Relaxed structures: In2GaSbAs2

In In2GaSbAs2, one As atom in 8 (next to 3 Ga and 1 In) was replaced by Ge or Sn. All runs used one cell of 24 atoms, in which the atoms and the lattice relaxed.

Ge substituting for As (next to 3 Ga and 1 In) in In2GaSbAs2 (P3m1), 1 in 8, relaxed in PBEsol (VASP):
{"group": "P3m1", "cell": {"a": 8.541, "c": 10.755}, "sites": [["As", "1c", "2/3", "1/3", 0.6538], ["As", "3d", 0.1658, 0.3316, 0.6625], ["As", "3d", 0.5009, 0.0019, 0.3279], ["Ga", "1b", "1/3", "2/3", 0.2668], ["Ga", "3d", 0.3266, 0.1633, 0.268], ["Ge", "1a", 0, 0, 0.3278], ["In", "1a", 0, 0, 0.5704], ["In", "1c", "2/3", "1/3", 0.8947], ["In", "3d", 0.0039, 0.5019, 0.5745], ["In", "3d", 0.1659, 0.3319, 0.9046], ["Sb", "1b", "1/3", "2/3", 0.0189], ["Sb", "3d", 0.3389, 0.1694, 0.0184]]}

Sn substituting for As (next to 3 Ga and 1 In) in In2GaSbAs2 (P3m1), 1 in 8, relaxed in PBEsol (VASP):
{"group": "P3m1", "cell": {"a": 8.615, "c": 10.771}, "sites": [["As", "1c", "2/3", "1/3", 0.6494], ["As", "3d", 0.1672, 0.3344, 0.6654], ["As", "3d", 0.5009, 0.0017, 0.328], ["Ga", "1b", "1/3", "2/3", 0.2653], ["Ga", "3d", 0.3414, 0.1707, 0.264], ["In", "1a", 0, 0, 0.5822], ["In", "1c", "2/3", "1/3", 0.8894], ["In", "3d", 0.0045, 0.5022, 0.5752], ["In", "3d", 0.1665, 0.333, 0.9082], ["Sb", "1b", "1/3", "2/3", 0.0194], ["Sb", "3d", 0.3429, 0.1715, 0.0153], ["Sn", "1a", 0, 0, 0.326]]}
